Crystal record: NbCoCuAl (F-43m)

The starting structure is a calculated one from the Open Quantum Materials Database.

How was it computed?
r2SCAN: meta-GGA DFT (VASP), gave the structure
HSE06: hybrid DFT (VASP), at the r2SCAN geometry
PBEsol: plane-wave DFT (VASP), relaxed for itself

Computing times, on virtual CPUs of a shared Intel Xeon server
Method | k-points | One run
r2SCAN (VASP) | 11×11×11 | not given
PBEsol (VASP) | 11×11×11 | not given
r2SCAN-L (VASP) | 11×11×11 | not given
TPSS (VASP) | 11×11×11 | not given
HSE06 (VASP) | 10×10×10 | not given
Hartree-Fock (VASP) | 6×6×6 | not given
PBEsol+DMFT (w2dynamics) | 18×18×18 | 13 min on 8 CPUs
One run is the wall time to compute the 4-atom cell from scratch, at fixed geometry with those k-points, plus any analysis of its bands, orbitals and charges, which differs between methods. HSE06 (VASP) takes its exact exchange from every second k-point along each axis. DMFT's k-points and times are for primitive cells, which can have fewer atoms, and one run covers its bands and all the iterations of its loop.

The properties listed below are for a state with no moment on Co. The thermal expansion is from quasi-harmonic theory to first order, for the perfect crystal. Against 74 measured crystals, r2SCAN's mean coefficient was typically 10% off, and one time in ten 30% or more. PBEsol's was no worse, at 9% and 21%. The phonons were computed in supercells, with k-meshes of their own. The learned potential's expansion is only a rough guide: typically 10% off PBEsol's, and at times a third or more.

Where are the atoms?
The crystal is cubic (F-43m). Its primitive cell in extended XYZ format, in Å:
4
Lattice="0 2.984 2.984 2.984 0 2.984 2.984 2.984 0" pbc="T T T"
Al 2.984 2.984 2.984
Co 4.476 4.476 4.476
Cu 1.492 1.492 1.492
Nb 0 0 0

What does the calculation predict?
Property | Method and value
Band gap (eV) | r2SCAN gives 0.20, HSE06 gives 0.49, PBEsol gives 0.12
Formation energy (eV/atom) | r2SCAN gives −0.265, PBEsol gives −0.301
Volume per atom (Å³) | r2SCAN gives 13.29, PBEsol gives 13.14
Mean linear thermal expansion coefficient at 300 K (10⁻⁶/K) | r2SCAN gives 9.31, PBEsol gives 9.66

Hartree-Fock typically makes a semiconductor's gap 5.9 eV too wide. Hartree-Fock in the program VASP disagrees on the band gap, giving 3.63 eV. G0W0@HSE06 in the program VASP has no result, as it puts an empty level below a filled one. Dynamical mean-field theory (PBEsol+DMFT in w2dynamics; U = 7.3 eV and J = 0.88 eV on Co d; U = 3 eV and J = 0.48 eV on Nb d) describes the paramagnet at 600 K. Such results depend on U and J. The paramagnet is a semimetal, or has a gap too narrow to survive at this temperature. It has no large unscreened d moment.

What is known of its stability?
At 0 K, r2SCAN finds no imaginary vibration at the zone centre.